Relaxed structures: TiSn2PtSe8

One point defect at a time was put into TiSn2PtSe8: Se vacancy (site 7 of 8); Ti-on-Sn antisite (site 1 of 2); Se interstitial. The perfect cell has 24 atoms. Its lattice was held, and the atoms relaxed.

TiSn2PtSe8 (P1), relaxed in rVV10:
24
Lattice="0 7.6718 0 1.6703 3.8359 -6.5251 -11.922 -1.9179 0.4007" pbc="T T T"
Se -2.727 5.753 -6.351
Se -2.727 9.589 -6.351
Se -5.895 3.835 -5.959
Se -5.895 7.671 -5.959
Se -0.299 3.836 -4.91
Se -0.299 7.672 -4.91
Se -9.129 3.837 -4.846
Se -9.129 7.672 -4.846
Ti -4.639 1.92 -4.644
Ti -4.639 5.756 -4.644
Se -3.485 3.835 -3.278
Se -3.485 7.671 -3.278
Se -6.769 1.917 -3.078
Se -6.769 5.753 -3.078
Sn -11.071 3.836 -2.88
Sn -11.071 7.672 -2.88
Sn -5.641 -0.001 -1.417
Sn -5.641 3.835 -1.417
Se -9.919 1.919 -1.265
Se -1.111 1.919 -1.347
Se -9.919 5.755 -1.265
Se -1.111 5.754 -1.347
Pt 0.009 3.837 -0.034
Pt 0.009 7.672 -0.034

A neutral Se vacancy (site 7 of 8) in TiSn2PtSe8 (P1), 24-atom cell, relaxed in rVV10:
23
Lattice="0 7.6718 0 1.6703 3.8359 -6.5251 -11.922 -1.9179 0.4007" pbc="T T T"
Se -5.872 3.839 -6.073
Pt -10.212 5.822 -6.001
Se -5.936 7.664 -6.045
Pt -10.217 9.522 -5.997
Se -0.301 3.819 -4.867
Se -0.293 7.691 -4.874
Se -9.211 3.835 -4.793
Ti -4.645 5.725 -4.758
Ti -4.646 1.968 -4.736
Se -8.936 7.667 -4.638
Se -3.475 7.669 -3.393
Se -3.54 3.838 -3.343
Se -6.794 1.894 -3.178
Se -6.782 5.772 -3.172
Sn 0.791 5.756 -3.208
Sn -10.953 7.674 -2.85
Sn -5.684 3.827 -1.46
Sn -5.564 7.671 -1.535
Se -10.005 1.899 -1.167
Se -10.012 5.776 -1.162
Se -1.108 5.755 -1.225
Se -4.355 1.927 0.101
Se -4.409 5.737 0.103

A neutral Se vacancy (site 7 of 8) in TiSn2PtSe8 (P1), 24-atom cell, relaxed in r2SCAN+rVV10:
23
Lattice="0 7.4825 0 1.6305 3.7412 -6.3445 -12.2049 -1.8706 0.2445" pbc="T T T"
Pt -10.542 1.812 -5.977
Se -6.055 3.745 -6.009
Pt -10.538 5.662 -5.979
Se -6.095 7.47 -5.996
Se -9.54 3.736 -4.785
Ti -4.856 1.958 -4.695
Se -0.306 3.713 -4.706
Ti -4.835 5.657 -4.688
Se -9.292 7.476 -4.701
Se -0.301 7.502 -4.71
Se -3.706 3.737 -3.31
Se -3.662 7.476 -3.338
Se -6.921 1.847 -3.094
Se -6.916 5.616 -3.093
Sn 0.776 5.609 -3.112
Sn -11.232 7.48 -2.947
Sn -5.784 3.725 -1.508
Sn -5.713 7.469 -1.546
Se -10.316 1.835 -1.284
Se -10.32 5.642 -1.281
Se -1.095 5.608 -1.21
Se -4.515 1.867 -0.006
Se -4.549 5.595 0

A neutral Ti-on-Sn antisite (site 1 of 2) in TiSn2PtSe8 (P1), 24-atom cell, relaxed in rVV10:
24
Lattice="0 7.6718 0 1.6703 3.8359 -6.5251 -11.922 -1.9179 0.4007" pbc="T T T"
Se -2.727 5.712 -6.351
Se -2.729 9.584 -6.33
Se -5.889 7.66 -5.992
Se -5.954 3.82 -5.931
Se -9.126 7.674 -4.89
Se -9.236 3.839 -4.77
Se -0.192 4.002 -4.837
Se -0.197 7.508 -4.84
Ti -4.652 1.973 -4.651
Ti -4.657 5.864 -4.655
Sn 0.814 9.589 -3.383
Se -3.463 3.822 -3.309
Se -3.523 7.662 -3.257
Se -6.77 1.914 -3.073
Se -6.766 5.716 -3.079
Ti -11.119 3.84 -2.553
Sn -5.715 -0.032 -1.384
Se -1.063 1.921 -1.377
Se -9.887 1.981 -1.373
Sn -5.569 3.808 -1.427
Se -9.886 5.699 -1.373
Se -1.188 5.759 -1.432
Pt -11.889 1.921 0.324
Pt -11.888 5.759 0.326

A neutral Ti-on-Sn antisite (site 1 of 2) in TiSn2PtSe8 (P1), 24-atom cell, relaxed in r2SCAN+rVV10:
24
Lattice="0 7.4825 0 1.6305 3.7412 -6.3445 -12.2049 -1.8706 0.2445" pbc="T T T"
Se -6.095 3.737 -5.915
Se -6.066 7.476 -5.942
Se -9.478 7.48 -4.87
Se -9.58 3.74 -4.775
Se -0.227 3.873 -4.703
Se -0.229 7.346 -4.703
Ti -4.853 1.955 -4.624
Ti -4.843 5.712 -4.62
Se -3.656 3.733 -3.273
Se -3.683 7.476 -3.251
Sn 0.794 9.351 -3.265
Se -6.902 1.855 -3.008
Se -6.9 5.586 -3.012
Ti -11.42 3.74 -2.644
Se -10.21 1.908 -1.45
Sn -5.719 3.715 -1.462
Se -10.21 5.574 -1.451
Se -1.183 5.612 -1.378
Sn -5.768 7.452 -1.439
Se -1.062 1.869 -1.335
Pt 0.015 3.74 -0.056
Se -4.529 1.845 0.059
Se -4.532 5.594 0.074
Pt -12.188 5.611 0.189

A neutral Se interstitial in TiSn2PtSe8 (P1), 24-atom cell, relaxed in rVV10:
25
Lattice="0 7.6718 0 1.6703 3.8359 -6.5251 -11.922 -1.9179 0.4007" pbc="T T T"
Se -2.971 9.536 -6.271
Se -2.844 5.768 -6.182
Se -6.045 3.894 -5.802
Se -6.158 7.904 -5.818
Se -0.232 3.727 -4.969
Se -0.327 7.604 -4.895
Se -9.136 3.757 -4.819
Se -9.149 7.58 -4.825
Ti -4.972 6.015 -4.729
Ti -4.603 2.177 -4.297
Se -3.089 4.309 -3.978
Sn 0.819 5.677 -3.29
Se -3.693 7.652 -3.183
Se -6.956 5.915 -3.078
Se -6.969 1.978 -2.974
Sn -11.07 7.59 -2.881
Se -3.757 3.095 -1.964
Sn -6.188 4.054 -1.369
Sn -5.796 0.07 -1.262
Se -1.053 1.803 -1.311
Se -9.947 1.857 -1.262
Se -9.902 5.687 -1.311
Se -1.108 5.688 -1.325
Pt 0.002 3.756 -0.014
Pt -11.848 5.658 0.373

A neutral Se interstitial in TiSn2PtSe8 (P1), 24-atom cell, relaxed in r2SCAN+rVV10:
25
Lattice="0 7.4825 0 1.6305 3.7412 -6.3445 -12.2049 -1.8706 0.2445" pbc="T T T"
Se -3.158 9.329 -6.198
Se -3.009 5.64 -6.123
Se -6.321 7.729 -5.758
Se -6.214 3.819 -5.726
Se -9.479 3.639 -4.831
Se -0.257 3.613 -4.821
Se -9.48 7.363 -4.834
Se -0.338 7.386 -4.764
Ti -5.181 5.889 -4.63
Ti -4.77 2.158 -4.242
Se -3.253 4.248 -4.014
Sn 0.801 5.506 -3.205
Se -3.887 7.473 -3.12
Se -7.127 5.79 -3.003
Sn -11.377 7.374 -2.953
Se -7.092 1.962 -2.913
Se -3.879 3.071 -1.988
Se -10.264 1.779 -1.376
Sn -6.281 3.964 -1.375
Se -10.228 5.512 -1.42
Sn -5.948 0.097 -1.297
Se -1.063 1.738 -1.295
Se -1.096 5.513 -1.305
Pt -0.005 3.633 -0.02
Pt -12.151 5.493 0.214
